Relaxed structures: Ti2Pt3Zn2

Films of Ti2Pt3Zn2 were cut with (0001) or (10-11) faces. Each has the bulk's composition, and bare surfaces. Indices refer to the conventional cell of the ordered crystal (R-3m). The in-plane lattice was held at the bulk's, and all atoms relaxed.

The (10-11) surface of Ti2Pt3Zn2 (R-3m), 11.2 Å film, relaxed in r2SCAN:
21
Lattice="7.1347 0.0023 0 -1.3702 4.2019 0 0 0 23.3909" pbc="T T F"
Ti 4.193 3.692 6.678
Pt 0.847 0.276 7.134
Zn 3.225 1.052 7.46
Pt 5.634 1.837 7.685
Zn 1.081 2.677 7.976
Pt 3.402 3.434 8.994
Ti 0.113 0.037 9.4
Ti 4.291 1.399 10.251
Pt -0.432 2.183 10.713
Zn 1.933 2.955 11.209
Pt 4.393 3.757 11.695
Zn 1.088 0.355 12.182
Pt 3.453 1.126 12.678
Ti 5.864 1.912 13.14
Ti 2.909 3.273 13.991
Pt 5.384 4.08 14.397
Zn 1.94 0.633 15.415
Pt 4.522 1.475 15.706
Zn -0.204 2.258 15.931
Pt 2.174 3.033 16.257
Ti 4.593 3.822 16.713

The (10-11) surface of Ti2Pt3Zn2 (R-3m), 11.2 Å film, relaxed in PBEsol:
21
Lattice="7.0886 -0.0001 0 -1.3628 4.179 0 0 0 23.3909" pbc="T T F"
Ti 4.08 3.642 6.703
Pt 0.77 0.251 7.128
Zn 3.137 1.023 7.513
Pt 5.544 1.808 7.706
Zn 1.003 2.639 8.054
Pt 3.333 3.399 9.025
Ti 0.075 0.024 9.389
Ti 4.223 1.377 10.271
Pt -0.448 2.166 10.68
Zn 1.904 2.932 11.265
Pt 4.363 3.735 11.695
Zn 1.097 0.358 12.126
Pt 3.448 1.124 12.711
Ti 5.866 1.913 13.12
Ti 2.925 3.266 14.002
Pt 5.393 4.07 14.365
Zn 1.998 0.651 15.337
Pt 4.545 1.482 15.685
Zn -0.136 2.267 15.878
Pt 2.23 3.039 16.263
Ti 4.646 3.827 16.688

The (10-11) surface of Ti2Pt3Zn2 (R-3m), 11.2 Å film, relaxed in r2SCAN+SOC:
21
Lattice="7.1363 0.0058 0 -1.3684 4.1964 0 0 0 23.3909" pbc="T T F"
Ti 4.347 3.739 6.665
Pt 0.962 0.314 7.181
Zn 3.349 1.092 7.41
Pt 5.755 1.877 7.717
Zn 1.201 2.713 7.97
Pt 3.51 3.466 8.957
Ti 0.204 0.066 9.453
Ti 4.35 1.419 10.217
Pt -0.412 2.187 10.787
Zn 1.963 2.961 11.102
Pt 4.396 3.755 11.695
Zn 1.061 0.346 12.289
Pt 3.436 1.12 12.604
Ti 5.81 1.895 13.174
Ti 2.82 3.241 13.938
Pt 5.282 4.044 14.434
Zn 1.822 0.594 15.421
Pt 4.405 1.436 15.673
Zn -0.326 2.215 15.981
Pt 2.061 2.993 16.21
Ti 4.444 3.771 16.726
